Relaxed structures: Ca6SbP5

In Ca6SbP5, every Ca atom was replaced by Sr or Ba. Each began in the structure of Ca6SbP5, and the atoms and the lattice relaxed within its symmetry.

Ca6SbP5 (P31m), relaxed in HSE06 (VASP):
{"group": "P31m", "cell": {"a": 7.802, "c": 5.827}, "sites": [["Ca", "3c", 0, 0.3215, 0.9912], ["Ca", "3c", 0, 0.6328, 0.5027], ["P", "1a", 0, 0, 0.734], ["P", "2b", "1/3", "2/3", 0.1945], ["P", "2b", "1/3", "2/3", 0.7982], ["Sb", "1a", 0, 0, 0.299]]}

Ca6SbP5 (P31m), relaxed in PBEsol (GPAW):
{"group": "P31m", "cell": {"a": 7.725, "c": 5.77}, "sites": [["Ca", "3c", 0, 0.3218, 0.9907], ["Ca", "3c", 0, 0.6331, 0.5031], ["P", "1a", 0, 0, 0.7343], ["P", "2b", "1/3", "2/3", 0.1975], ["P", "2b", "1/3", "2/3", 0.7959], ["Sb", "1a", 0, 0, 0.2974]]}

Ca6SbP5 (P31m), relaxed in r2SCAN (VASP):
{"group": "P31m", "cell": {"a": 7.796, "c": 5.857}, "sites": [["Ca", "3c", 0, 0.3205, 0.9911], ["Ca", "3c", 0, 0.632, 0.5029], ["P", "1a", 0, 0, 0.7322], ["P", "2b", "1/3", "2/3", 0.1936], ["P", "2b", "1/3", "2/3", 0.7991], ["Sb", "1a", 0, 0, 0.3006]]}

Ca6SbP5 (P31m), relaxed in GAM (VASP):
{"group": "P31m", "cell": {"a": 7.807, "c": 5.881}, "sites": [["Ca", "3c", 0, 0.3212, 0.9904], ["Ca", "3c", 0, 0.6304, 0.5039], ["P", "1a", 0, 0, 0.7316], ["P", "2b", "1/3", "2/3", 0.1833], ["P", "2b", "1/3", "2/3", 0.8051], ["Sb", "1a", 0, 0, 0.3086]]}

Ca6SbP5 (P31m), relaxed in BLYP (SIESTA):
{"group": "P31m", "cell": {"a": 7.923, "c": 5.976}, "sites": [["Ca", "3c", 0, 0.3227, 0.9913], ["Ca", "3c", 0, 0.6348, 0.5031], ["P", "1a", 0, 0, 0.7346], ["P", "2b", "1/3", "2/3", 0.1981], ["P", "2b", "1/3", "2/3", 0.7946], ["Sb", "1a", 0, 0, 0.297]]}

Sr6SbP5 (P31m), relaxed in PBEsol (GPAW):
{"group": "P31m", "cell": {"a": 8.157, "c": 6.06}, "sites": [["P", "1a", 0, 0, 0.7248], ["P", "2b", "1/3", "2/3", 0.1889], ["P", "2b", "1/3", "2/3", 0.8051], ["Sb", "1a", 0, 0, 0.3067], ["Sr", "3c", 0, 0.3178, 0.9908], ["Sr", "3c", 0, 0.631, 0.5027]]}

Sr6SbP5 (P31m), relaxed in r2SCAN (VASP):
{"group": "P31m", "cell": {"a": 8.238, "c": 6.157}, "sites": [["P", "1a", 0, 0, 0.7225], ["P", "2b", "1/3", "2/3", 0.1855], ["P", "2b", "1/3", "2/3", 0.8078], ["Sb", "1a", 0, 0, 0.3094], ["Sr", "3c", 0, 0.317, 0.9913], ["Sr", "3c", 0, 0.6304, 0.5026]]}

Sr6SbP5 (P31m), relaxed in BLYP (SIESTA):
{"group": "P31m", "cell": {"a": 8.397, "c": 6.295}, "sites": [["P", "1a", 0, 0, 0.7252], ["P", "2b", "1/3", "2/3", 0.1906], ["P", "2b", "1/3", "2/3", 0.8027], ["Sb", "1a", 0, 0, 0.3055], ["Sr", "3c", 0, 0.319, 0.9917], ["Sr", "3c", 0, 0.6331, 0.5025]]}

Ba6SbP5 (P31m), relaxed in PBEsol (GPAW):
{"group": "P31m", "cell": {"a": 8.597, "c": 6.378}, "sites": [["Ba", "3c", 0, 0.3135, 0.9892], ["Ba", "3c", 0, 0.6282, 0.5023], ["P", "1a", 0, 0, 0.7134], ["P", "2b", "1/3", "2/3", 0.1791], ["P", "2b", "1/3", "2/3", 0.8177], ["Sb", "1a", 0, 0, 0.3184]]}

Ba6SbP5 (P31m), relaxed in r2SCAN (VASP):
{"group": "P31m", "cell": {"a": 8.687, "c": 6.478}, "sites": [["Ba", "3c", 0, 0.3136, 0.9899], ["Ba", "3c", 0, 0.6281, 0.5027], ["P", "1a", 0, 0, 0.7115], ["P", "2b", "1/3", "2/3", 0.1756], ["P", "2b", "1/3", "2/3", 0.8195], ["Sb", "1a", 0, 0, 0.3205]]}

Ba6SbP5 (P31m), relaxed in GAM (VASP):
{"group": "P31m", "cell": {"a": 8.748, "c": 6.54}, "sites": [["Ba", "3c", 0, 0.3147, 0.9901], ["Ba", "3c", 0, 0.6283, 0.504], ["P", "1a", 0, 0, 0.7082], ["P", "2b", "1/3", "2/3", 0.1658], ["P", "2b", "1/3", "2/3", 0.8257], ["Sb", "1a", 0, 0, 0.3263]]}

Ba6SbP5 (P31m), relaxed in BLYP (SIESTA):
{"group": "P31m", "cell": {"a": 8.876, "c": 6.637}, "sites": [["Ba", "3c", 0, 0.3155, 0.9911], ["Ba", "3c", 0, 0.631, 0.5024], ["P", "1a", 0, 0, 0.7142], ["P", "2b", "1/3", "2/3", 0.1804], ["P", "2b", "1/3", "2/3", 0.8139], ["Sb", "1a", 0, 0, 0.3169]]}

Sr6SbP5 (P31m), held on the lattice of Ca6SbP5, relaxed in HSE06 (VASP):
{"group": "P31m", "cell": {"a": 7.802, "c": 5.827}, "sites": [["P", "1a", 0, 0, 0.7261], ["P", "2b", "1/3", "2/3", 0.1928], ["P", "2b", "1/3", "2/3", 0.8032], ["Sb", "1a", 0, 0, 0.3033], ["Sr", "3c", 0, 0.3173, 0.9898], ["Sr", "3c", 0, 0.629, 0.5031]]}

Sr6SbP5 (P31m), held on the lattice of Ca6SbP5, relaxed in PBEsol (GPAW):
{"group": "P31m", "cell": {"a": 7.725, "c": 5.77}, "sites": [["P", "1a", 0, 0, 0.7268], ["P", "2b", "1/3", "2/3", 0.1957], ["P", "2b", "1/3", "2/3", 0.8009], ["Sb", "1a", 0, 0, 0.3022], ["Sr", "3c", 0, 0.3173, 0.9892], ["Sr", "3c", 0, 0.6291, 0.5034]]}

Sr6SbP5 (P31m), held on the lattice of Ca6SbP5, relaxed in r2SCAN (VASP):
{"group": "P31m", "cell": {"a": 7.796, "c": 5.857}, "sites": [["P", "1a", 0, 0, 0.7246], ["P", "2b", "1/3", "2/3", 0.1919], ["P", "2b", "1/3", "2/3", 0.8041], ["Sb", "1a", 0, 0, 0.305], ["Sr", "3c", 0, 0.316, 0.9897], ["Sr", "3c", 0, 0.6277, 0.5031]]}

Sr6SbP5 (P31m), held on the lattice of Ca6SbP5, relaxed in GAM (VASP):
{"group": "P31m", "cell": {"a": 7.808, "c": 5.881}, "sites": [["P", "1a", 0, 0, 0.7232], ["P", "2b", "1/3", "2/3", 0.1838], ["P", "2b", "1/3", "2/3", 0.8098], ["Sb", "1a", 0, 0, 0.3117], ["Sr", "3c", 0, 0.3155, 0.9893], ["Sr", "3c", 0, 0.6253, 0.5033]]}

Sr6SbP5 (P31m), held on the lattice of Ca6SbP5, relaxed in BLYP (SIESTA):
{"group": "P31m", "cell": {"a": 7.924, "c": 5.976}, "sites": [["P", "1a", 0, 0, 0.726], ["P", "2b", "1/3", "2/3", 0.1963], ["P", "2b", "1/3", "2/3", 0.7998], ["Sb", "1a", 0, 0, 0.3015], ["Sr", "3c", 0, 0.3175, 0.9903], ["Sr", "3c", 0, 0.6301, 0.5031]]}
